Relaxed structures: MgTe

The outermost plane of Te on both faces of a (11-20) film of MgTe was replaced by S or Se. The film has 16 atoms in its cell. They relaxed, at the in-plane lattice that an earlier step gave it.

A (11-20) film of MgTe, about 9 Å thick, relaxed in PBEsol (GPAW):
16
Lattice="7.4148 0 0 0 7.9014 0 0 0 19.8443" pbc="T T F"
Te 2.749 1.445 6.291
Te 6.456 6.456 6.291
Mg 0.237 0.845 7.136
Mg 3.944 7.057 7.136
Mg 3.545 2.633 8.634
Mg 7.253 5.268 8.634
Te 6.371 2.603 8.858
Te 2.664 5.298 8.858
Te 2.664 1.347 10.987
Te 6.371 6.554 10.987
Mg 7.253 1.317 11.211
Mg 3.545 6.584 11.211
Mg 3.944 3.106 12.708
Mg 0.237 4.795 12.708
Te 6.456 2.506 13.553
Te 2.749 5.396 13.553

A (11-20) film of MgTe, about 9 Å thick, with S for the outermost Te, relaxed in PBEsol (GPAW):
16
Lattice="7.4148 0 0 0 7.9014 0 0 0 20.2683" pbc="T T F"
S 2.692 1.14 7.069
S 6.399 6.761 7.069
Mg 0.392 0.72 7.58
Mg 4.099 7.181 7.58
Mg 3.47 2.534 8.868
Mg 7.177 5.367 8.868
Te 6.348 2.659 8.969
Te 2.641 5.243 8.969
Te 2.641 1.292 11.299
Te 6.348 6.609 11.299
Mg 7.177 1.416 11.4
Mg 3.47 6.485 11.4
Mg 4.099 3.23 12.688
Mg 0.392 4.671 12.688
S 6.399 2.81 13.199
S 2.692 5.091 13.199

A (11-20) film of MgTe, about 9 Å thick, with Se for the outermost Te, relaxed in PBEsol (GPAW):
16
Lattice="7.4148 0 0 0 7.9014 0 0 0 20.2683" pbc="T T F"
Se 2.713 1.257 6.841
Se 6.42 6.645 6.841
Mg 0.338 0.764 7.502
Mg 4.046 7.137 7.502
Mg 3.497 2.567 8.859
Mg 7.204 5.335 8.859
Te 6.354 2.643 9.011
Te 2.646 5.258 9.011
Te 2.646 1.308 11.257
Te 6.354 6.594 11.257
Mg 7.204 1.384 11.409
Mg 3.497 6.517 11.409
Mg 4.046 3.187 12.766
Mg 0.338 4.715 12.766
Se 6.42 2.694 13.427
Se 2.713 5.207 13.427
